Relaxed structures: CdSe

In CdSe, a fraction x of the Cd atoms was replaced by Mg. Every composition used one cell of 12 atoms with 6 of these sites, and the atoms and the lattice relaxed.

CdSe (F-43m), relaxed in SOGGA (VASP):
{"group": "F-43m", "cell": {"a": 6.068}, "sites": [["Cd", "4b", 0, 0, 0.5], ["Se", "4d", 0.25, 0.25, 0.75]]}

MgCdSe2 (Cm), relaxed in HSE06 (our DFT code):
{"group": "Cm", "cell": {"a": 7.405, "b": 12.824, "c": 7.412, "beta": 109.57}, "sites": [["Cd", "2a", 0.4991, 0.5, 0.999], ["Cd", "4b", 0.4997, 0.3316, 0.5004], ["Mg", "2a", 0.0017, 0.5, 0.5018], ["Mg", "4b", 0.0001, 0.3348, 0.9993], ["Se", "2a", 0.1171, 0.5, 0.8713], ["Se", "2a", 0.1331, 0, 0.3793], ["Se", "4b", 0.1194, 0.3381, 0.3687], ["Se", "4b", 0.1303, 0.1712, 0.881]]}

MgCdSe2 (Cm), relaxed in PBEsol (our DFT code):
{"group": "Cm", "cell": {"a": 7.358, "b": 12.737, "c": 7.369, "beta": 109.66}, "sites": [["Cd", "2a", 0.4993, 0.5, 0.9992], ["Cd", "4b", 0.4995, 0.332, 0.5003], ["Mg", "2a", 0.0024, 0.5, 0.5025], ["Mg", "4b", 0.0002, 0.3344, 0.9991], ["Se", "2a", 0.1187, 0.5, 0.8725], ["Se", "2a", 0.1318, 0, 0.3786], ["Se", "4b", 0.1201, 0.3371, 0.3696], ["Se", "4b", 0.129, 0.1702, 0.8796]]}

MgCdSe2 (Cm), relaxed in r2SCAN (our DFT code):
{"group": "Cm", "cell": {"a": 7.394, "b": 12.806, "c": 7.401, "beta": 109.57}, "sites": [["Cd", "2a", 0.4989, 0.5, 0.9987], ["Cd", "4b", 0.4996, 0.3316, 0.5005], ["Mg", "2a", 0.002, 0.5, 0.5021], ["Mg", "4b", 0.0002, 0.3348, 0.9993], ["Se", "2a", 0.1167, 0.5, 0.8712], ["Se", "2a", 0.1334, 0, 0.3793], ["Se", "4b", 0.1192, 0.3382, 0.3685], ["Se", "4b", 0.1305, 0.1714, 0.8812]]}

MgCdSe2 (Cm), relaxed in SOGGA (VASP):
{"group": "Cm", "cell": {"a": 7.342, "b": 12.709, "c": 7.354, "beta": 109.68}, "sites": [["Cd", "2a", 0.0005, 0, 0.0006], ["Cd", "4b", 0.0005, 0.1681, 0.4998], ["Mg", "2a", 0.4976, 0, 0.4975], ["Mg", "4b", 0.4999, 0.1655, 0.001], ["Se", "2a", 0.368, 0.5, 0.6212], ["Se", "2a", 0.3813, 0, 0.1275], ["Se", "4b", 0.3709, 0.3297, 0.1203], ["Se", "4b", 0.3801, 0.1628, 0.6306]]}

MgCdSe2 (Cm), relaxed in LDA (CP2K):
{"group": "Cm", "cell": {"a": 7.326, "b": 12.674, "c": 7.336, "beta": 109.71}, "sites": [["Cd", "2a", 0.4984, 0.5, 0.9988], ["Cd", "4b", 0.0007, 0.168, 0.5005], ["Mg", "2a", 0.0006, 0.5, 0.5008], ["Mg", "4b", 0.0003, 0.3336, 0.9999], ["Se", "2a", 0.118, 0.5, 0.8722], ["Se", "2a", 0.13, 0, 0.3774], ["Se", "4b", 0.1216, 0.3368, 0.3707], ["Se", "4b", 0.1288, 0.1696, 0.8793]]}

Mg5CdSe6 (Cm), relaxed in HSE06 (our DFT code):
{"group": "Cm", "cell": {"a": 7.328, "b": 12.694, "c": 7.329, "beta": 109.46}, "sites": [["Cd", "2a", 0.1668, 0, 0.5001], ["Mg", "2a", 0.1673, 0.5, 0.9991], ["Mg", "4b", 0.166, 0.1679, 0.9993], ["Mg", "4b", 0.167, 0.3336, 0.5011], ["Se", "2a", 0.2827, 0.5, 0.3718], ["Se", "2a", 0.2941, 0, 0.8845], ["Se", "4b", 0.2919, 0.3337, 0.8745], ["Se", "4b", 0.2947, 0.1711, 0.3723]]}

Mg5CdSe6 (Cm), relaxed in PBEsol (our DFT code):
{"group": "Cm", "cell": {"a": 7.299, "b": 12.642, "c": 7.3, "beta": 109.47}, "sites": [["Cd", "2a", 0.1666, 0, 0.4998], ["Mg", "2a", 0.1658, 0.5, 0.001], ["Mg", "4b", 0.1663, 0.3335, 0.4987], ["Mg", "4b", 0.1675, 0.1676, 0.0009], ["Se", "2a", 0.0394, 0, 0.1171], ["Se", "2a", 0.049, 0.5, 0.6277], ["Se", "4b", 0.0393, 0.1702, 0.6274], ["Se", "4b", 0.0415, 0.3336, 0.1252]]}

Mg5CdSe6 (Cm), relaxed in r2SCAN (our DFT code):
{"group": "Cm", "cell": {"a": 7.32, "b": 12.679, "c": 7.32, "beta": 109.46}, "sites": [["Cd", "2a", 0.1665, 0, 0.4999], ["Mg", "2a", 0.1659, 0.5, 0.001], ["Mg", "4b", 0.1663, 0.3336, 0.4987], ["Mg", "4b", 0.1675, 0.1679, 0.0008], ["Se", "2a", 0.0391, 0, 0.1152], ["Se", "2a", 0.0509, 0.5, 0.6283], ["Se", "4b", 0.0385, 0.1712, 0.6278], ["Se", "4b", 0.0415, 0.3337, 0.1254]]}

MgSe (I-4m2), relaxed in HSE06 (our DFT code):
{"group": "I-4m2", "cell": {"a": 4.21, "c": 5.953}, "sites": [["Mg", "2d", 0, 0.5, 0.75], ["Se", "2b", 0, 0, 0.5]]}

MgSe (started in I-4m2), relaxed in PBEsol (our DFT code):
{"group": "F-43m", "cell": {"a": 5.937}, "sites": [["Mg", "4c", 0.25, 0.25, 0.25], ["Se", "4a", 0, 0, 0]]}

MgSe (started in I-4m2), relaxed in r2SCAN (our DFT code):
{"group": "F-43m", "cell": {"a": 5.947}, "sites": [["Mg", "4b", 0, 0, 0.5], ["Se", "4d", 0.25, 0.25, 0.75]]}

MgSe (started in I-4m2), relaxed in SOGGA (VASP):
{"group": "F-43m", "cell": {"a": 5.925}, "sites": [["Mg", "4b", 0, 0, 0.5], ["Se", "4d", 0.25, 0.25, 0.75]]}

MgSe (started in I-4m2), relaxed in LDA (CP2K):
{"group": "F-43m", "cell": {"a": 5.918}, "sites": [["Mg", "4c", 0.25, 0.25, 0.25], ["Se", "4b", 0, 0, 0.5]]}
